Relaxed structures: Ag3Zn2F7

Hydrostatic pressure was applied to Ag3Zn2F7. The atoms and the lattice relaxed at each pressure.

Ag3Zn2F7 (I4/mmm), unstable to distortion according to a learned potential, relaxed in PBEsol (VASP):
{"group": "I4/mmm", "cell": {"a": 4.014, "c": 19.672}, "sites": [["Ag", "2a", 0, 0, 0], ["Ag", "4e", 0, 0, 0.1838], ["F", "2b", 0, 0, 0.5], ["F", "4e", 0, 0, 0.2973], ["F", "8g", 0, 0.5, 0.0972], ["Zn", "4e", 0, 0, 0.3979]]}

Ag3Zn2F7 (I4/mmm), at 4 GPa, relaxed in r2SCAN (VASP):
{"group": "I4/mmm", "cell": {"a": 3.939, "c": 19.676}, "sites": [["Ag", "2a", 0, 0, 0], ["Ag", "4e", 0, 0, 0.1847], ["F", "2b", 0, 0, 0.5], ["F", "4e", 0, 0, 0.2982], ["F", "8g", 0, 0.5, 0.0967], ["Zn", "4e", 0, 0, 0.3986]]}

Ag3Zn2F7 (I4/mmm), at 4 GPa, relaxed in PBEsol (VASP):
{"group": "I4/mmm", "cell": {"a": 3.953, "c": 19.424}, "sites": [["Ag", "2a", 0, 0, 0], ["Ag", "4e", 0, 0, 0.1829], ["F", "2b", 0, 0, 0.5], ["F", "4e", 0, 0, 0.2961], ["F", "8g", 0, 0.5, 0.0965], ["Zn", "4e", 0, 0, 0.3973]]}

Ag3Zn2F7 (I4/mmm), at 8 GPa, relaxed in r2SCAN (VASP):
{"group": "I4/mmm", "cell": {"a": 3.893, "c": 19.443}, "sites": [["Ag", "2a", 0, 0, 0], ["Ag", "4e", 0, 0, 0.1838], ["F", "2b", 0, 0, 0.5], ["F", "4e", 0, 0, 0.2971], ["F", "8g", 0, 0.5, 0.0962], ["Zn", "4e", 0, 0, 0.3978]]}

Ag3Zn2F7 (I4/mmm), at 8 GPa, relaxed in PBEsol (VASP):
{"group": "I4/mmm", "cell": {"a": 3.904, "c": 19.201}, "sites": [["Ag", "2a", 0, 0, 0], ["Ag", "4e", 0, 0, 0.182], ["F", "2b", 0, 0, 0.5], ["F", "4e", 0, 0, 0.2951], ["F", "8g", 0, 0.5, 0.0957], ["Zn", "4e", 0, 0, 0.3967]]}

Ag3Zn2F7 (I4/mmm), at 16 GPa, relaxed in r2SCAN (VASP):
{"group": "I4/mmm", "cell": {"a": 3.818, "c": 19.104}, "sites": [["Ag", "2a", 0, 0, 0], ["Ag", "4e", 0, 0, 0.1827], ["F", "2b", 0, 0, 0.5], ["F", "4e", 0, 0, 0.2959], ["F", "8g", 0, 0.5, 0.0951], ["Zn", "4e", 0, 0, 0.3974]]}

Ag3Zn2F7 (I4/mmm), at 16 GPa, relaxed in PBEsol (VASP):
{"group": "I4/mmm", "cell": {"a": 3.826, "c": 18.83}, "sites": [["Ag", "2a", 0, 0, 0], ["Ag", "4e", 0, 0, 0.1801], ["F", "2b", 0, 0, 0.5], ["F", "4e", 0, 0, 0.2932], ["F", "8g", 0, 0.5, 0.0941], ["Zn", "4e", 0, 0, 0.3954]]}
